Relaxed structures from a DFT study of B on Ta's site in LiTaO3 (R3c)

They can include metastable forms and reference structures, such as a clean host or a free molecule. Learned potentials proposed many of the starting structures, and made any amorphous part.

A periodic cell (BLi16O48Ta15, charge +4), relaxed in r2SCAN:
80
Lattice="5.1374 -8.8982 0 -5.1374 -8.8982 0 -5.1374 -2.9661 -9.201" pbc="T T T"
Li -7.656 -16.262 -9.124
Li -2.573 -16.309 -9.12
Li -5.058 -11.886 -9.13
Ta -5.102 -14.812 -8.504
Ta -7.686 -10.392 -8.489
Ta -2.497 -10.364 -8.481
Ta -5.134 -5.898 -8.498
B 0.044 -11.857 -7.571
O -1.336 -11.721 -7.57
O -4.52 -4.22 -7.591
O -4.293 -19.627 -7.543
O -1.597 -14.985 -7.459
O -4.105 -10.647 -7.471
O -7.105 -8.861 -7.474
O -1.875 -8.869 -7.453
O -4.082 -7.146 -7.473
O -4.114 -16.088 -7.434
O -6.698 -15.043 -7.437
O -4.504 -13.316 -7.439
O -6.739 -11.696 -7.446
Li -5.063 -17.795 -6.953
Li -7.717 -13.39 -6.993
Li -2.544 -13.281 -6.957
Li -5.094 -8.888 -6.904
Ta -2.513 -16.305 -6.175
Ta -5.154 -11.828 -6.169
Ta -2.548 -7.417 -6.171
Li -5.106 -14.818 -5.587
O -3.574 -17.622 -5.189
O -3.128 -14.722 -5.2
O -6.182 -13.153 -5.185
O -5.773 -10.29 -5.219
O -3.547 -8.731 -5.21
O -0.887 -7.683 -5.183
O -6.022 -7.569 -5.193
O -3.15 -5.815 -5.197
O -0.793 -12.92 -5.072
O -3.526 -12.095 -5.14
O -0.106 -11.799 -4.983
O -0.827 -10.714 -4.95
Li -2.77 -10.41 -4.458
Li -5.031 -5.938 -4.497
Li -2.463 -19.114 -4.426
Ta -5.111 -8.855 -3.925
Ta -2.784 -13.367 -3.778
Ta 0.124 -8.698 -3.768
Ta -2.388 -4.647 -3.747
O -1.525 -14.574 -2.966
O -1.969 -2.93 -3.005
O -1.579 -18.006 -2.874
O 0.99 -13.543 -2.944
O -1.927 -11.821 -2.925
O 1.04 -10.201 -2.95
O -4.103 -10.143 -2.875
O -1.554 -9.121 -2.936
O -4.489 -7.363 -2.87
O -4.296 -13.485 -2.738
O 0.79 -7.326 -2.741
O -1.54 -5.913 -2.73
Li -2.408 -16.292 -2.252
Li -5.186 -11.734 -2.305
Li -2.595 -7.531 -2.265
Li 0.047 -11.856 -2.235
Ta 0.04 -14.757 -1.582
Ta -2.499 -10.391 -1.571
Ta 2.549 -10.399 -1.586
Ta 0.043 -5.935 -1.396
Li -5.113 -8.891 -1.095
O -1 -16.112 -0.679
O -3.149 -8.805 -0.679
O -0.888 -1.739 -0.699
O -0.641 -13.256 -0.613
O -3.516 -11.661 -0.561
O 1.595 -11.728 -0.604
O -0.865 -10.551 -0.592
O 1.992 -8.875 -0.563
O -0.934 -7.28 -0.47
O -3.502 -6.118 -0.542
O 1.7 -6.091 -0.485
O -0.65 -4.421 -0.479

A periodic cell (BLi16O48Ta15, charge +3, atomic moments summing to 0.9 μB), relaxed in r2SCAN:
80
Lattice="5.1374 -8.8982 0 -5.1374 -8.8982 0 -5.1374 -2.9661 -9.201" pbc="T T T"
Li -7.647 -16.257 -9.144
Li -2.572 -16.317 -9.118
Li -5.065 -11.876 -9.123
Ta -5.093 -14.809 -8.462
Ta -7.686 -10.395 -8.493
Ta -2.496 -10.369 -8.483
Ta -5.137 -5.904 -8.508
B 0.046 -11.858 -7.563
O -1.331 -11.715 -7.608
O -4.529 -4.229 -7.594
O -4.279 -19.635 -7.545
O -4.108 -16.121 -7.458
O -6.734 -15.038 -7.479
O -1.608 -15.003 -7.486
O -4.47 -13.297 -7.453
O -6.721 -11.697 -7.463
O -4.106 -10.636 -7.476
O -7.094 -8.866 -7.477
O -1.883 -8.858 -7.472
O -4.103 -7.163 -7.477
Li -7.725 -13.381 -7.001
Li -5.061 -17.828 -6.924
Li -2.489 -13.272 -6.883
Li -5.101 -8.893 -6.897
Ta -2.524 -16.303 -6.177
Ta -5.14 -11.841 -6.164
Ta -2.544 -7.401 -6.187
O -3.58 -17.618 -5.198
O -3.09 -14.71 -5.2
O -6.192 -13.151 -5.182
O -5.767 -10.292 -5.225
O -3.54 -8.719 -5.214
O -0.901 -7.68 -5.184
O -6.025 -7.575 -5.198
O -3.167 -5.796 -5.228
O -0.885 -12.93 -5.109
O -3.539 -12.078 -5.124
Li -5.072 -14.822 -5.012
O -0.106 -11.804 -4.976
O -0.782 -10.633 -5.042
Li 0.057 -14.753 -4.553
Li -2.686 -10.404 -4.483
Li -2.462 -19.106 -4.426
Ta -5.097 -8.855 -3.926
Ta -2.688 -13.332 -3.773
Ta 0.081 -8.773 -3.788
Ta -2.431 -4.63 -3.761
O 0.963 -13.549 -2.953
O -1.98 -2.929 -3.01
O -1.577 -18.007 -2.879
O -1.538 -14.603 -2.922
O -1.928 -11.81 -2.875
O 1.041 -10.215 -2.945
O -4.111 -10.145 -2.865
O -1.576 -9.11 -2.909
O -4.478 -7.375 -2.86
O -4.276 -13.519 -2.807
O 0.743 -7.346 -2.805
O -1.544 -5.9 -2.783
Li -2.437 -16.296 -2.268
Li 0.037 -11.864 -2.269
Li -5.174 -11.762 -2.324
Li -2.582 -7.52 -2.235
Ta 0.03 -14.767 -1.578
Ta -2.496 -10.395 -1.559
Ta 2.546 -10.397 -1.582
Ta 0.057 -5.938 -1.441
Li -5.111 -8.896 -1.107
O -0.994 -16.124 -0.671
O -3.159 -8.808 -0.662
O -0.891 -1.739 -0.704
O -0.617 -13.262 -0.602
O -3.525 -11.668 -0.554
O 1.595 -11.72 -0.598
O -0.871 -10.554 -0.572
O 1.978 -8.866 -0.58
O -3.488 -6.119 -0.555
O -0.941 -7.267 -0.506
O 1.704 -6.105 -0.523
O -0.639 -4.419 -0.524

A periodic cell (BLi38O114Ta37, charge -2), relaxed in r2SCAN:
190
Lattice="7.706 10.3812 4.6005 12.8434 -1.483 -4.6005 -5.1374 11.8642 -4.6005" pbc="T T T"
Li 7.703 10.379 -8.597
O 8.448 8.863 -7.621
O 6.023 10.493 -7.62
O 8.643 11.781 -7.618
Li 5.353 8.959 -6.807
Li 10.121 9.025 -6.817
Li 7.654 13.141 -6.809
Ta 10.261 5.945 -6.189
Ta 2.593 10.377 -6.189
Ta 10.264 14.802 -6.188
O 12.21 3.018 -5.23
O 9.286 4.601 -5.217
O 6.809 5.737 -5.227
O 11.917 5.723 -5.223
O 4.583 7.507 -5.22
O 9.619 7.458 -5.198
O 1.57 9.057 -5.222
O 11.755 9.107 -5.218
O -0.919 10.156 -5.229
O 4.221 10.182 -5.196
O 1.915 11.897 -5.22
O 12.173 11.922 -5.227
O 4.134 13.473 -5.227
O 9.282 13.492 -5.194
O 6.782 14.506 -5.228
O 11.919 14.633 -5.219
O 9.632 16.352 -5.223
O 11.828 17.957 -5.227
B 7.705 10.376 -5.103
O 6.846 9.273 -5.046
O 9.089 10.184 -5.042
O 7.18 11.67 -5.042
Li 10.283 2.942 -4.574
Li 2.605 7.431 -4.575
Li 12.806 7.431 -4.575
Li 7.704 7.476 -4.62
Li 5.196 11.827 -4.61
Li 10.219 11.822 -4.617
Li -0.02 11.86 -4.57
Li 7.705 16.262 -4.577
Li 12.856 16.324 -4.57
Ta 10.281 -0.061 -3.869
Ta 12.841 4.434 -3.883
Ta 7.711 4.451 -3.886
Ta -0.009 8.899 -3.883
Ta 5.165 8.921 -3.862
Ta 10.234 8.904 -3.863
Ta 2.568 13.332 -3.885
Ta 7.714 13.303 -3.863
Ta 12.833 13.347 -3.885
Ta -2.624 13.361 -3.866
Ta 10.283 17.796 -3.883
Ta 15.455 17.827 -3.867
O 8.58 -0.205 -2.935
O 5.794 1.53 -2.939
O 10.909 1.515 -2.915
O 3.588 3.135 -2.939
O 8.706 3.116 -2.923
O 13.832 3.122 -2.906
O 11.2 4.229 -2.915
O 6.068 4.25 -2.939
O 3.222 5.996 -2.931
O 8.357 5.971 -2.909
O 13.481 5.979 -2.928
O 1.007 7.574 -2.926
O 6.149 7.568 -2.914
O 11.25 7.577 -2.909
O -1.643 8.699 -2.908
O 3.507 8.707 -2.911
O 13.741 8.686 -2.93
O 0.632 10.425 -2.916
O 10.916 10.435 -2.917
O 16.034 10.433 -2.942
O -1.577 12.031 -2.906
O 3.563 12.016 -2.907
O 13.829 12.024 -2.938
O 0.914 13.14 -2.925
O 6.05 13.129 -2.916
O 11.196 13.146 -2.907
O 16.323 13.147 -2.939
O 8.356 14.85 -2.914
O -1.897 14.911 -2.934
O 3.216 14.858 -2.94
O 13.493 14.877 -2.925
O 16.431 16.426 -2.932
O 0.997 16.456 -2.936
O 6.152 16.45 -2.929
O 11.283 16.479 -2.914
O 3.492 17.562 -2.941
O 8.627 17.58 -2.926
O 13.779 17.586 -2.909
O 10.926 19.312 -2.909
O 8.629 8.687 -2.845
O 5.78 10.422 -2.847
O 8.706 12.023 -2.844
Li 7.701 1.47 -2.273
Li 0 5.93 -2.261
Li 5.139 5.926 -2.266
Li 10.276 5.911 -2.259
Li 15.407 5.925 -2.26
Li 2.553 10.381 -2.261
Li 12.84 10.38 -2.266
Li -0.005 14.829 -2.274
Li 5.133 14.821 -2.267
Li 10.285 14.834 -2.261
Li 15.417 14.826 -2.275
Li 7.707 19.271 -2.261
Li 7.705 10.375 -2.156
Ta 0.009 2.948 -1.57
Ta 10.274 2.918 -1.603
Ta 5.141 2.955 -1.577
Ta 2.569 7.418 -1.584
Ta 7.702 7.397 -1.567
Ta 12.835 7.405 -1.583
Ta 17.986 7.424 -1.57
Ta -0.037 11.877 -1.6
Ta 5.128 11.868 -1.566
Ta 10.286 11.861 -1.567
Ta 15.413 11.866 -1.578
Ta 2.561 16.306 -1.577
Ta 7.713 16.304 -1.583
Ta 12.876 16.33 -1.601
Ta 5.121 20.755 -1.57
O 4.173 1.637 -0.658
O 1.692 2.789 -0.683
O 17.284 8.963 -0.685
O 17.041 11.688 -0.662
O 1.904 17.807 -0.66
O 4.142 19.379 -0.683
O 1.965 0.042 -0.631
O 6.804 2.754 -0.635
O 4.497 4.504 -0.638
O 9.66 4.465 -0.625
O 1.576 6.092 -0.618
O 6.703 6.074 -0.613
O 11.85 6.068 -0.628
O 4.216 7.209 -0.627
O 9.356 7.185 -0.613
O 14.482 7.211 -0.619
O 1.905 8.945 -0.631
O 7.062 8.935 -0.599
O 12.195 8.939 -0.627
O 4.118 10.544 -0.611
O 9.278 10.54 -0.597
O 14.398 10.535 -0.636
O 19.529 10.571 -0.63
O 1.61 11.643 -0.625
O 6.779 11.656 -0.598
O 11.934 11.659 -0.615
O 4.482 13.398 -0.615
O 9.645 13.402 -0.613
O 14.758 13.409 -0.637
O 1.555 14.968 -0.634
O 6.708 14.983 -0.625
O 11.851 15.023 -0.623
O 4.224 16.094 -0.637
O 9.366 16.117 -0.631
O 7.06 17.829 -0.619
O 1.625 20.517 -0.63
Li 2.587 4.446 0.028
Li 7.722 4.431 0.032
Li 5.128 8.896 0.046
Li 10.276 8.883 0.046
Li 15.399 8.907 0.027
Li 2.55 13.334 0.031
Li 7.713 13.348 0.046
Li 12.845 13.361 0.031
Li 5.13 17.774 0.028
Ta 5.13 5.923 0.724
Ta 10.281 5.916 0.72
Ta 2.554 10.375 0.72
Ta 7.704 10.376 0.742
Ta 12.848 10.373 0.724
Ta 5.136 14.832 0.724
Ta 10.279 14.837 0.72
O 3.482 5.729 1.676
O 10.931 7.448 1.662
O 5.772 7.462 1.666
O 3.554 9.047 1.663
O 8.705 9.042 1.68
O 13.842 9.043 1.677
O 6.049 10.179 1.679
O 11.196 10.161 1.667
O 8.361 11.911 1.678
O 6.146 13.509 1.668
O 8.629 14.636 1.662
O 5.792 16.359 1.676
Li 7.698 7.387 2.342
Li 5.12 11.875 2.341
Li 10.295 11.864 2.343

A periodic cell (BLi38O114Ta37), relaxed in r2SCAN:
190
Lattice="7.706 10.3812 4.6005 12.8434 -1.483 -4.6005 -5.1374 11.8642 -4.6005" pbc="T T T"
Li 7.577 10.344 -8.83
O 5.966 10.513 -7.758
O 8.293 8.905 -7.395
O 8.712 11.48 -7.238
Li 5.293 9.01 -6.917
Li 10.254 8.92 -6.829
Li 7.636 13.201 -6.838
Ta 10.279 5.951 -6.176
O 7.589 9.444 -6.214
Ta 2.588 10.376 -6.214
Ta 10.279 14.841 -6.181
B 8.296 10.792 -5.916
O 4.317 10.145 -5.277
O 12.185 3.023 -5.216
O 9.274 4.634 -5.215
O 11.923 5.713 -5.222
O 6.794 5.755 -5.226
O 4.577 7.529 -5.215
O 9.667 7.513 -5.247
O 1.605 9.058 -5.208
O 11.861 9.074 -5.22
O -0.922 10.168 -5.226
O 9.485 10.384 -5.177
O 7.393 11.712 -5.221
O 1.941 11.885 -5.202
O 12.23 11.935 -5.227
O 4.141 13.473 -5.224
O 9.342 13.537 -5.164
O 6.785 14.531 -5.241
O 11.941 14.643 -5.235
O 9.633 16.374 -5.227
O 11.83 17.973 -5.232
Li 5.346 11.768 -4.736
Li 10.258 2.972 -4.577
Li 2.519 7.362 -4.602
Li 7.804 7.415 -4.609
Li -0.011 11.867 -4.555
Li 7.692 16.267 -4.583
Li 12.8 16.323 -4.589
Li 12.804 7.421 -4.546
Li 10.377 11.944 -4.496
Ta 10.218 0.007 -3.9
Ta 7.691 4.453 -3.876
Ta 0.009 8.897 -3.886
Ta 10.265 9.014 -3.924
Ta 2.584 13.31 -3.891
Ta 7.75 13.266 -3.912
Ta 12.856 13.372 -3.884
Ta 15.37 17.712 -3.927
Ta 10.263 17.816 -3.897
Ta 12.81 4.426 -3.844
Ta 4.944 8.915 -3.799
Ta -2.628 13.302 -3.8
O 6.152 7.651 -3.016
O 8.61 8.727 -2.987
O 5.803 10.41 -2.983
O 6.066 13.064 -3.004
O 16.317 13.151 -2.967
O 1.013 16.489 -2.951
O 8.551 -0.169 -2.926
O 5.775 1.529 -2.89
O 10.906 1.541 -2.921
O 3.567 3.145 -2.897
O 8.695 3.132 -2.919
O 13.817 3.108 -2.887
O 6.056 4.243 -2.917
O 11.173 4.256 -2.899
O 3.208 6.033 -2.942
O 8.347 6.002 -2.94
O 13.46 5.978 -2.922
O 0.989 7.56 -2.903
O 11.271 7.645 -2.931
O -1.644 8.69 -2.937
O 13.778 8.704 -2.908
O 3.394 8.764 -2.864
O 0.649 10.421 -2.921
O 16.038 10.446 -2.95
O 10.968 10.453 -2.867
O -1.528 12.005 -2.936
O 3.546 11.999 -2.895
O 13.84 12.036 -2.942
O 0.931 13.145 -2.927
O 11.22 13.155 -2.911
O -1.948 14.871 -2.912
O 3.227 14.866 -2.925
O 8.333 14.852 -2.937
O 13.5 14.91 -2.921
O 6.139 16.475 -2.942
O 11.283 16.503 -2.913
O 16.409 16.456 -2.921
O 3.475 17.608 -2.933
O 8.628 17.591 -2.924
O 13.768 17.621 -2.907
O 10.915 19.346 -2.942
O 8.744 12.039 -2.84
Li 7.681 1.497 -2.261
Li -0.043 5.916 -2.256
Li 5.139 5.943 -2.283
Li 15.395 5.945 -2.266
Li 10.265 5.969 -2.286
Li 7.707 10.391 -2.29
Li -0.005 14.835 -2.285
Li 5.176 14.797 -2.308
Li 10.262 14.837 -2.279
Li 15.425 14.829 -2.253
Li 7.684 19.268 -2.261
Li 2.508 10.429 -2.186
Li 12.868 10.393 -2.248
Ta 10.269 2.937 -1.583
Ta -0.026 2.955 -1.563
Ta 7.71 7.444 -1.616
Ta 12.805 7.437 -1.6
Ta 17.967 7.455 -1.575
Ta 0.012 11.878 -1.584
Ta 5.141 11.859 -1.607
Ta 15.401 11.883 -1.593
Ta 2.593 16.282 -1.624
Ta 7.713 16.293 -1.609
Ta 12.851 16.321 -1.584
Ta 5.128 20.791 -1.565
Ta 5.119 2.952 -1.543
Ta 2.501 7.365 -1.524
Ta 10.298 11.869 -1.54
O 6.672 6.133 -0.681
O 17.242 8.996 -0.734
O 19.5 10.561 -0.653
O 17.049 11.727 -0.694
O 4.515 13.394 -0.66
O 1.896 0.042 -0.559
O 4.102 1.659 -0.583
O 6.787 2.747 -0.617
O 4.487 4.501 -0.614
O 9.63 4.478 -0.61
O 1.568 6.036 -0.58
O 11.817 6.104 -0.632
O 4.198 7.221 -0.643
O 9.339 7.218 -0.645
O 14.467 7.21 -0.631
O 1.89 8.922 -0.597
O 7.077 8.968 -0.642
O 12.195 8.955 -0.593
O 4.146 10.531 -0.637
O 9.302 10.545 -0.586
O 14.396 10.562 -0.619
O 1.666 11.644 -0.646
O 6.792 11.654 -0.642
O 11.946 11.687 -0.573
O 9.653 13.413 -0.592
O 14.756 13.427 -0.642
O 1.578 15.003 -0.633
O 6.695 14.987 -0.643
O 11.854 15.035 -0.596
O 4.224 16.127 -0.641
O 9.354 16.09 -0.635
O 1.906 17.825 -0.614
O 7.087 17.839 -0.635
O 1.628 20.541 -0.625
O 1.583 2.714 -0.53
O 4.128 19.49 -0.546
Li 7.688 4.458 -0.012
Li 10.271 8.893 0.048
Li 15.379 8.901 -0.009
Li 2.577 13.341 0.023
Li 7.701 13.355 0.028
Li 5.166 17.805 0.038
Li 2.574 4.388 0.077
Li 5.142 8.901 0.051
Li 12.853 13.371 0.069
Ta 10.268 5.931 0.709
Ta 5.134 5.955 0.71
Ta 2.575 10.379 0.721
Ta 7.706 10.399 0.722
Ta 12.846 10.389 0.737
Ta 5.133 14.843 0.708
Ta 10.266 14.84 0.74
O 3.572 9.043 1.649
O 3.487 5.735 1.667
O 5.776 7.48 1.66
O 10.88 7.463 1.695
O 8.706 9.073 1.692
O 13.843 9.052 1.704
O 6.058 10.183 1.665
O 11.197 10.19 1.717
O 8.354 11.931 1.68
O 6.146 13.525 1.656
O 8.636 14.644 1.709
O 5.775 16.368 1.671
Li 7.673 7.45 2.3
Li 5.122 11.884 2.336
Li 10.269 11.885 2.384

A periodic cell (BLi38O114Ta37, charge +2), relaxed in r2SCAN:
190
Lattice="7.706 10.3812 4.6005 12.8434 -1.483 -4.6005 -5.1374 11.8642 -4.6005" pbc="T T T"
O 6.349 10.543 -7.669
O 8.279 9.105 -7.607
O 8.559 11.494 -7.594
B 7.726 10.38 -7.512
Li 10.222 8.871 -6.996
Li 5.317 9.014 -6.8
Li 7.678 13.141 -6.811
Ta 10.279 5.97 -6.189
Ta 2.581 10.37 -6.18
Ta 10.233 14.805 -6.174
O 9.607 7.591 -5.28
O 7.602 10.439 -5.304
O 12.178 3.046 -5.245
O 9.27 4.656 -5.229
O 6.809 5.741 -5.223
O 11.9 5.77 -5.199
O 4.612 7.528 -5.226
O 1.569 9.05 -5.225
O 11.698 9.14 -5.238
O 6.711 9.272 -5.194
O -0.902 10.184 -5.234
O 4.187 10.185 -5.174
O 6.924 11.728 -5.166
O 1.919 11.912 -5.241
O 12.194 11.933 -5.229
O 9.235 13.447 -5.235
O 4.102 13.494 -5.232
O 6.766 14.472 -5.244
O 11.897 14.606 -5.231
O 9.624 16.338 -5.211
O 11.839 17.919 -5.231
Li 10.261 2.98 -4.596
Li 2.561 7.416 -4.551
Li 7.713 7.544 -4.62
Li 0.009 11.864 -4.606
Li 12.836 16.293 -4.599
Li 12.907 7.37 -4.547
Li 5.063 11.843 -4.549
Li 10.361 12.019 -4.452
Li 7.717 16.296 -4.542
Ta 10.307 0.002 -3.948
Ta 12.828 4.428 -3.868
Ta 7.71 4.454 -3.886
Ta 0.012 8.91 -3.884
Ta -2.573 13.326 -3.949
Ta 2.547 13.347 -3.888
Ta 12.867 13.373 -3.883
Ta 10.312 17.78 -3.851
Ta 15.382 17.824 -3.941
Ta 10.352 8.735 -3.791
Ta 5.096 8.938 -3.82
Ta 7.704 13.334 -3.849
O 10.928 1.51 -2.952
O 8.627 8.684 -2.974
O 10.858 10.414 -3.012
O 8.717 11.979 -2.958
O 8.708 -0.267 -2.923
O 5.771 1.523 -2.939
O 3.571 3.117 -2.946
O 8.715 3.108 -2.945
O 13.815 3.111 -2.912
O 6.06 4.244 -2.926
O 11.191 4.229 -2.908
O 3.209 5.996 -2.943
O 8.369 5.965 -2.908
O 13.497 5.968 -2.917
O 11.271 7.462 -2.873
O 0.998 7.572 -2.928
O 6.151 7.591 -2.94
O -1.646 8.709 -2.939
O 3.462 8.708 -2.9
O 13.727 8.664 -2.943
O 0.631 10.43 -2.907
O 5.769 10.441 -2.867
O 16.046 10.432 -2.931
O -1.607 12.009 -2.937
O 3.551 12.036 -2.911
O 13.852 12.031 -2.927
O 0.888 13.139 -2.933
O 6.044 13.144 -2.907
O 11.202 13.135 -2.933
O 16.334 13.159 -2.912
O -2.001 14.83 -2.922
O 8.349 14.842 -2.912
O 3.196 14.881 -2.928
O 13.505 14.902 -2.93
O 0.994 16.478 -2.922
O 6.153 16.462 -2.937
O 11.297 16.459 -2.904
O 16.407 16.58 -2.912
O 3.488 17.59 -2.936
O 8.64 17.57 -2.93
O 13.773 17.625 -2.931
O 10.944 19.3 -2.894
Li 7.712 10.355 -2.387
Li 7.707 1.455 -2.276
Li -0.015 5.944 -2.284
Li 5.133 5.945 -2.286
Li 15.425 5.884 -2.282
Li 12.833 10.374 -2.296
Li -0.037 14.838 -2.264
Li 5.136 14.837 -2.284
Li 10.29 14.83 -2.26
Li 15.429 14.871 -2.261
Li 7.728 19.272 -2.28
Li 10.261 5.85 -2.204
Li 2.539 10.392 -2.237
Ta 10.263 2.92 -1.607
Ta 0.003 3.014 -1.617
Ta 5.137 2.968 -1.604
Ta 2.543 7.398 -1.569
Ta 7.701 7.389 -1.598
Ta 17.937 7.391 -1.612
Ta -0.037 11.89 -1.602
Ta 5.116 11.892 -1.568
Ta 10.279 11.859 -1.594
Ta 15.411 11.873 -1.589
Ta 2.567 16.319 -1.599
Ta 7.701 16.331 -1.576
Ta 12.878 16.343 -1.584
Ta 5.17 20.741 -1.613
Ta 12.922 7.378 -1.532
O 1.931 0.06 -0.707
O 19.527 10.552 -0.721
O 11.932 11.624 -0.673
O 1.647 20.545 -0.705
O 4.116 1.638 -0.628
O 1.617 2.773 -0.612
O 6.769 2.756 -0.629
O 4.478 4.483 -0.636
O 9.665 4.47 -0.629
O 1.544 6.082 -0.62
O 6.695 6.089 -0.636
O 11.872 6.08 -0.602
O 4.201 7.192 -0.635
O 9.355 7.196 -0.633
O 14.542 7.216 -0.598
O 1.92 8.94 -0.622
O 7.057 8.942 -0.648
O 12.215 8.924 -0.646
O 17.335 8.919 -0.624
O 9.286 10.523 -0.639
O 14.428 10.537 -0.63
O 4.113 10.561 -0.608
O 1.595 11.639 -0.618
O 17.072 11.644 -0.628
O 6.775 11.691 -0.614
O 4.469 13.423 -0.614
O 9.642 13.38 -0.636
O 14.774 13.4 -0.624
O 1.564 15.003 -0.624
O 6.693 15.011 -0.623
O 11.855 15.025 -0.624
O 4.208 16.136 -0.629
O 9.356 16.1 -0.636
O 1.925 17.865 -0.624
O 7.06 17.853 -0.631
O 4.152 19.461 -0.613
Li 7.71 4.443 0.018
Li 5.118 8.879 0.007
Li 10.302 8.883 0.026
Li 2.548 13.344 0.025
Li 12.844 13.344 0.013
Li 7.696 13.383 0.02
Li 5.134 17.826 0.039
Li 2.555 4.434 0.055
Li 15.445 8.908 0.063
Ta 7.701 10.381 0.636
Ta 5.111 5.911 0.707
Ta 10.276 5.914 0.706
Ta 2.549 10.391 0.715
Ta 12.863 10.366 0.698
Ta 10.295 14.842 0.7
Ta 5.121 14.861 0.71
O 5.75 7.457 1.642
O 11.206 10.153 1.633
O 6.146 13.545 1.645
O 8.631 14.627 1.649
O 3.47 5.676 1.669
O 10.922 7.457 1.658
O 3.552 9.052 1.666
O 8.683 9.093 1.703
O 13.873 9.055 1.659
O 6.093 10.169 1.699
O 8.331 11.879 1.701
O 5.748 16.411 1.684
Li 10.273 11.833 2.248
Li 7.677 7.43 2.267
Li 5.158 11.884 2.269
Li 7.699 10.386 3.457
